Relaxed structures: GaAlBP3

One point defect at a time was put into GaAlBP3: P vacancy (site 1 of 6); B-on-P antisite (site 2 of 6). The perfect cell has 48 atoms. Its lattice was held, and the atoms relaxed.

GaAlBP3 (P3m1), relaxed in r2SCAN+D3(BJ)-ATM:
{"group": "P3m1", "cell": {"a": 3.622, "c": 18.269}, "sites": [["Al", "1c", "2/3", "1/3", 0.327], ["Al", "1c", "2/3", "1/3", 0.6825], ["B", "1a", 0, 0, 0.8422], ["B", "1c", "2/3", "1/3", 0.9861], ["Ga", "1a", 0, 0, 0.1487], ["Ga", "1a", 0, 0, 0.5046], ["P", "1a", 0, 0, 0.0201], ["P", "1a", 0, 0, 0.3772], ["P", "1a", 0, 0, 0.7336], ["P", "1c", "2/3", "1/3", 0.1985], ["P", "1c", "2/3", "1/3", 0.5542], ["P", "1c", "2/3", "1/3", 0.8772]]}

A neutral P vacancy (site 1 of 6) in GaAlBP3 (P3m1), 48-atom cell, spin-polarized, relaxed in r2SCAN:
{"group": "P3m1", "cell": {"a": 7.266, "c": 18.319}, "sites": [["Al", "1a", 0, 0, 0.3276], ["Al", "1a", 0, 0, 0.6833], ["Al", "3d", 0.0018, 0.5009, 0.327], ["Al", "3d", 0.5177, 0.0354, 0.6837], ["B", "1a", 0, 0, 0.9853], ["B", "1c", "2/3", "1/3", 0.8507], ["B", "3d", 0.1646, 0.3291, 0.8408], ["B", "3d", 0.5001, 0.0003, 0.9855], ["Ga", "1c", "2/3", "1/3", 0.1486], ["Ga", "1c", "2/3", "1/3", 0.5023], ["Ga", "3d", 0.1666, 0.3332, 0.1482], ["Ga", "3d", 0.1668, 0.3337, 0.5061], ["P", "1a", 0, 0, 0.1984], ["P", "1a", 0, 0, 0.555], ["P", "1a", 0, 0, 0.8764], ["P", "1c", "2/3", "1/3", 0.0196], ["P", "1c", "2/3", "1/3", 0.3754], ["P", "3d", 0.0005, 0.5002, 0.1982], ["P", "3d", 0.1665, 0.3331, 0.0193], ["P", "3d", 0.1666, 0.3333, 0.378], ["P", "3d", 0.1684, 0.3368, 0.7324], ["P", "3d", 0.5013, 0.0026, 0.5552], ["P", "3d", 0.5022, 0.0043, 0.8758]]}

A neutral P vacancy (site 1 of 6) in GaAlBP3 (P3m1), 48-atom cell, spin-polarized, relaxed in PBEsol:
{"group": "P3m1", "cell": {"a": 7.228, "c": 18.304}, "sites": [["Al", "1a", 0, 0, 0.3275], ["Al", "1a", 0, 0, 0.6835], ["Al", "3d", 0.0026, 0.5013, 0.3265], ["Al", "3d", 0.5212, 0.0424, 0.686], ["B", "1a", 0, 0, 0.9844], ["B", "1c", "2/3", "1/3", 0.856], ["B", "3d", 0.1637, 0.3274, 0.8406], ["B", "3d", 0.5005, 0.001, 0.9848], ["Ga", "1c", "2/3", "1/3", 0.1472], ["Ga", "1c", "2/3", "1/3", 0.5023], ["Ga", "3d", 0.1666, 0.3331, 0.1467], ["Ga", "3d", 0.1675, 0.335, 0.5071], ["P", "1a", 0, 0, 0.1976], ["P", "1a", 0, 0, 0.5553], ["P", "1a", 0, 0, 0.8757], ["P", "1c", "2/3", "1/3", 0.0178], ["P", "1c", "2/3", "1/3", 0.3754], ["P", "3d", 0.0007, 0.5003, 0.1973], ["P", "3d", 0.1663, 0.3327, 0.0174], ["P", "3d", 0.1667, 0.3334, 0.3789], ["P", "3d", 0.1692, 0.3384, 0.7327], ["P", "3d", 0.5016, 0.0033, 0.8749], ["P", "3d", 0.502, 0.004, 0.5571]]}

A neutral P vacancy (site 1 of 6) in GaAlBP3 (P3m1), 48-atom cell, spin-polarized, relaxed in r2SCAN+D3(BJ)-ATM:
{"group": "P3m1", "cell": {"a": 7.244, "c": 18.269}, "sites": [["Al", "1a", 0, 0, 0.3276], ["Al", "1a", 0, 0, 0.6832], ["Al", "3d", 0.0019, 0.501, 0.327], ["Al", "3d", 0.5185, 0.037, 0.6839], ["B", "1a", 0, 0, 0.9853], ["B", "1c", "2/3", "1/3", 0.8501], ["B", "3d", 0.1646, 0.3291, 0.8408], ["B", "3d", 0.5002, 0.0004, 0.9854], ["Ga", "1c", "2/3", "1/3", 0.1485], ["Ga", "1c", "2/3", "1/3", 0.5022], ["Ga", "3d", 0.1666, 0.3332, 0.1481], ["Ga", "3d", 0.1669, 0.3339, 0.5062], ["P", "1a", 0, 0, 0.1985], ["P", "1a", 0, 0, 0.555], ["P", "1a", 0, 0, 0.8763], ["P", "1c", "2/3", "1/3", 0.0196], ["P", "1c", "2/3", "1/3", 0.3754], ["P", "3d", 0.0005, 0.5003, 0.1982], ["P", "3d", 0.1665, 0.3331, 0.0192], ["P", "3d", 0.1667, 0.3333, 0.3782], ["P", "3d", 0.1686, 0.3371, 0.7323], ["P", "3d", 0.5014, 0.0028, 0.5554], ["P", "3d", 0.5022, 0.0044, 0.8756]]}

A neutral B-on-P antisite (site 2 of 6) in GaAlBP3 (P3m1), 48-atom cell, relaxed in r2SCAN:
48
Lattice="3.6329 -6.2924 0 -7.2659 0 0 0 0 -18.3187" pbc="T T T"
B -1.853 -5.25 -18.052
B 1.844 -5.25 -18.052
B -3.637 -2.108 -18.066
B -0.004 -2.225 -17.905
B -0.004 -2.682 -16.217
P -1.817 -5.19 -16.068
P 1.808 -5.19 -16.068
P -3.637 -2.086 -16.088
B -1.629 -3.154 -15.48
B 1.621 -3.154 -15.48
B -3.637 -0.049 -15.412
B -3.637 -5.686 -15.32
P -3.637 -6.125 -13.471
P -1.771 -3.106 -13.493
P 1.762 -3.106 -13.493
P -3.637 -0.032 -13.434
Al -0.004 -2.009 -12.552
Al -1.757 -5.181 -12.49
Al 1.748 -5.181 -12.49
Al -3.637 -2.148 -12.544
P -3.637 -2.099 -10.177
P -0.004 -2.048 -10.187
P -1.807 -5.222 -10.144
P 1.798 -5.222 -10.144
Ga -3.637 -6.259 -9.241
Ga -5.465 -3.117 -9.248
Ga -1.81 -3.117 -9.248
Ga -3.637 -0.007 -9.238
P -0.004 -6.291 -6.9
P 3.628 -6.29 -6.907
P -1.818 -3.143 -6.907
P 1.809 -3.143 -6.907
Al -1.825 -5.243 -5.978
Al 1.816 -5.243 -5.978
Al -3.637 -2.096 -5.981
Al -0.004 -2.094 -5.977
P -1.843 -5.275 -3.617
P 1.834 -5.275 -3.617
P -3.637 -2.103 -3.626
P -0.004 -2.135 -3.62
Ga -1.832 -3.177 -2.706
Ga 1.823 -3.177 -2.706
Ga -0.004 -0.059 -2.652
Ga -3.637 -0.002 -2.709
P -1.841 -3.182 -0.359
P 1.832 -3.182 -0.359
P -3.637 -0.008 -0.351
P -0.004 -0.072 -0.272

A neutral B-on-P antisite (site 2 of 6) in GaAlBP3 (P3m1), 48-atom cell, relaxed in PBEsol:
48
Lattice="3.6139 -6.2595 0 -7.2279 0 0 0 0 -18.304" pbc="T T T"
B -3.618 -2.102 -18.052
B -1.835 -5.226 -18.036
B 1.827 -5.226 -18.036
B -0.004 -2.201 -17.893
B -0.004 -2.661 -16.209
P -1.799 -5.163 -16.056
P 1.79 -5.163 -16.056
P -3.618 -2.084 -16.075
B -1.634 -3.13 -15.492
B 1.625 -3.13 -15.492
B -3.618 -0.038 -15.42
B -3.618 -5.665 -15.329
P -3.618 -6.073 -13.481
P -1.755 -3.09 -13.514
P 1.746 -3.09 -13.514
P -3.618 -0.05 -13.448
Al -0.004 -1.984 -12.55
Al -1.736 -5.153 -12.485
Al 1.727 -5.153 -12.485
Al -3.618 -2.159 -12.541
P -3.618 -2.093 -10.179
P -0.004 -2.039 -10.19
P -1.794 -5.196 -10.142
P 1.785 -5.196 -10.142
Ga -3.618 -6.226 -9.235
Ga -1.799 -3.101 -9.238
Ga 1.79 -3.101 -9.238
Ga -3.618 -0.013 -9.227
P -0.004 -6.259 -6.898
P 3.609 -6.255 -6.909
P -1.808 -3.125 -6.906
P 1.799 -3.125 -6.906
Al -1.815 -5.215 -5.959
Al 1.806 -5.215 -5.959
Al -3.618 -2.085 -5.962
Al -0.004 -2.08 -5.959
P -1.839 -5.249 -3.601
P 1.83 -5.249 -3.601
P -3.618 -2.089 -3.611
P -0.004 -2.127 -3.607
Ga -0.004 -6.257 -2.685
Ga -1.824 -3.161 -2.681
Ga 1.815 -3.161 -2.681
Ga -0.004 -0.065 -2.622
P -1.829 -3.163 -0.339
P 1.82 -3.163 -0.339
P -0.004 -0.074 -0.251
P -3.618 -0.01 -0.331

A neutral B-on-P antisite (site 2 of 6) in GaAlBP3 (P3m1), 48-atom cell, relaxed in r2SCAN+D3(BJ)-ATM:
48
Lattice="3.6219 -6.2733 0 -7.2438 0 0 0 0 -18.2692" pbc="T T T"
B -1.846 -5.235 -18.005
B 1.837 -5.235 -18.005
B -3.626 -2.101 -18.019
B -0.004 -2.212 -17.859
B -0.004 -2.668 -16.172
P -1.811 -5.175 -16.025
P 1.802 -5.175 -16.025
P -3.626 -2.082 -16.044
B -1.63 -3.141 -15.44
B 1.621 -3.141 -15.44
B -3.626 -0.049 -15.371
B -3.626 -5.674 -15.282
P -1.766 -3.097 -13.457
P 1.757 -3.097 -13.457
P -3.626 -6.108 -13.436
P -3.626 -0.033 -13.397
Al -1.752 -5.166 -12.455
Al 1.743 -5.166 -12.455
Al -3.626 -2.143 -12.506
Al -0.004 -2.003 -12.516
P -0.004 -2.043 -10.16
P -1.801 -5.207 -10.116
P 1.792 -5.207 -10.116
P -3.626 -2.094 -10.149
Ga -3.626 -6.241 -9.215
Ga -1.804 -3.109 -9.221
Ga 1.795 -3.109 -9.221
Ga -3.626 -0.008 -9.211
P -0.004 -6.272 -6.882
P 3.617 -6.271 -6.89
P -1.812 -3.133 -6.889
P 1.803 -3.133 -6.889
Al -1.819 -5.228 -5.96
Al 1.81 -5.228 -5.96
Al -3.626 -2.09 -5.964
Al -0.004 -2.087 -5.959
P -1.839 -5.259 -3.607
P 1.83 -5.259 -3.607
P -3.626 -2.096 -3.618
P -0.004 -2.129 -3.612
Ga -1.827 -3.166 -2.698
Ga 1.818 -3.166 -2.698
Ga -3.626 -0.001 -2.701
Ga -0.004 -0.06 -2.643
P -1.835 -3.17 -0.358
P 1.826 -3.17 -0.358
P -3.626 -0.008 -0.35
P -0.004 -0.072 -0.272
